Triclinic Li3TmV4O12 from first principles

The starting structure is that of YCo4Cu3O12 (Im-3), with Y replaced by Tm, Co replaced by V, and Cu replaced by Li.

VASP relaxed the atoms and the lattice in PBE+U, with PBE PAW potentials (Li_sv, O, V_pv, Tm_3), a 520 eV cutoff, Gaussian smearing of 0.05 eV, U = 3.25 eV on V d and 5×5×5 k-points along the computed cell's own vectors. r2SCAN was run once at that geometry, with no U, from the same starting spins. The spins are collinear and spin–orbit coupling is left out, so no moment has an orbital part. An atom's moment is the part within a sphere round it, so the atoms' moments needn't add up to the cell's. In a test, such moments on V to Ni lay typically 0.2 to 0.4 μB from measured ordered moments. In a test, a search of spin orders like the one below ended with antiparallel spins for three in four known antiferromagnets, and with parallel ones for seven in eight ferromagnets.

Computing times, on virtual CPUs of a shared server
Method | k-points | Work | Runs | Total CPU time
PBE+U (VASP) | 5×5×5 | 1 cell of 20 atoms, relaxed | 28 | 26 h
r2SCAN (VASP) | 5×5×5 | 1 cell of 20 atoms, fixed geometry | 1 | 90 min
A total includes any relaxation, mostly from another method's geometry, and further runs for band edges, spin states, other properties or references, whose cells and meshes can differ.

The 4f electrons of Tm are frozen in the core, as in Tm³⁺, so no computed moment includes theirs. By Hund's rules the free ion has 7 μB, from spin and orbit together, and a crystal's field can lower that. The PBE+U formation energy is against the pure elements, each relaxed by the same method but with no U on V. It includes the fitted corrections of Wang et al. (2021) that the Materials Project uses: −0.687 eV for each O and −1.700 eV for each V. In a test on known compounds, such values lay typically 0.05 eV per atom from measured enthalpies, and over 0.18 in one case of ten. It doesn't show whether the crystal is stable against other compounds.

The crystal is triclinic, P1 (No. 1), with a = 6.362 Å, b = 6.362 Å, c = 6.390 Å, α = 109.8°, β = 109.4°, γ = 108.9°. These and the sites are of the conventional cell, and the computed one has 20 atoms.

Element | Site | Position | Spin moment in PBE+U, without the 4f electrons of Tm (μB) | Spin moment in r2SCAN, without the 4f electrons of Tm (μB)
Li | 1a | 0.0388, 0.5064, 0.5403 | 0.00 | 0.00
Li | 1a | 0.4988, 0.5008, 0.9985 | 0.00 | 0.00
Li | 1a | 0.5379, 0.0369, 0.4973 | 0.00 | 0.00
O | 1a | 0.2829, 0.8075, 0.1088 | −0.01 | −0.01
O | 1a | 0.6949, 0.1830, 0.8833 | 0.00 | −0.01
O | 1a | 0.7084, 0.8169, 0.5173 | −0.04 | −0.05
O | 1a | 0.8826, 0.6975, 0.1648 | −0.01 | −0.01
O | 1a | 0.7917, 0.1044, 0.2800 | −0.01 | −0.02
O | 1a | 0.1721, 0.4700, 0.2867 | −0.01 | −0.01
O | 1a | 0.4574, 0.2781, 0.1726 | −0.01 | −0.01
O | 1a | 0.1782, 0.8909, 0.7189 | 0.00 | −0.01
O | 1a | 0.2700, 0.1768, 0.4666 | −0.04 | −0.05
O | 1a | 0.0933, 0.2977, 0.8168 | −0.01 | −0.02
O | 1a | 0.8018, 0.5148, 0.7000 | −0.06 | −0.06
O | 1a | 0.5012, 0.7068, 0.8088 | 0.00 | 0.00
V | 1a | 0.5195, 0.0126, 0.9866 | 0.06 | 0.16
V | 1a | 0.5164, 0.5004, 0.5068 | 0.98 | 0.88
V | 1a | 0.0309, 0.5225, 0.0307 | 0.08 | 0.18
V | 1a | 0.9953, 0.9938, 0.4958 | 1.01 | 0.95
Tm | 1a | 0.0288, 0.0087, 0.0032 | 0.00 | 0.00

Net spin moment of the 20-atom cell, without the 4f electrons of Tm: PBE+U gives 2.00 μB, r2SCAN gives 2.00 μB
Formation energy: PBE+U gives −2.604 eV/atom
Volume: PBE+U gives 10.00 Å³ per atom

In PBE+U the state given has parallel spins, and a gap at the computed k-points. Its spins started with sizes of 3 μB on V. The crystal was first relaxed from a start with parallel spins, and two other patterns of signs were then tried at that geometry. The first state was taken further. The nearest other had antiparallel spins that cancel, and lay 37 meV per atom of V above it. An order that wasn't tried may lie lower. While the symmetry was kept, the lowest of these states had partly filled d levels and no gap. So it was relaxed again with no symmetry, which lets the d orbitals fill otherwise. That lowered it by 25 meV per atom, and gave the structure and values here. The orders weren't compared again. Any distortions of under 0.02 Å were then averaged out. The crystal started in the space group Im-3 and ended in P1. That change may belong to this one state at 0 K, and need not be seen in a sample.